Relaxed structures: WO3

One point defect at a time was put into WO3: O vacancy; H interstitial; Li interstitial. The perfect cell has 32 atoms. Its lattice was held, and the atoms relaxed.

A neutral Li interstitial in WO3 (Pm-3m), 32-atom cell, relaxed in r2SCAN (VASP):
{"group": "Pm-3m", "cell": {"a": 7.615}, "sites": [["Li", "1a", 0, 0, 0], ["O", "12i", 0, 0.2467, 0.2467], ["O", "12j", 0.2496, 0.2496, 0.5], ["W", "8g", 0.2509, 0.2509, 0.2509]]}

A neutral Li interstitial in WO3 (Pm-3m), 32-atom cell, relaxed in PBEsol (Quantum ESPRESSO):
{"group": "Pm-3m", "cell": {"a": 7.615}, "sites": [["Li", "1a", 0, 0, 0], ["O", "12i", 0, 0.247, 0.247], ["O", "12j", 0.2497, 0.2497, 0.5], ["W", "8g", 0.2509, 0.2509, 0.2509]]}
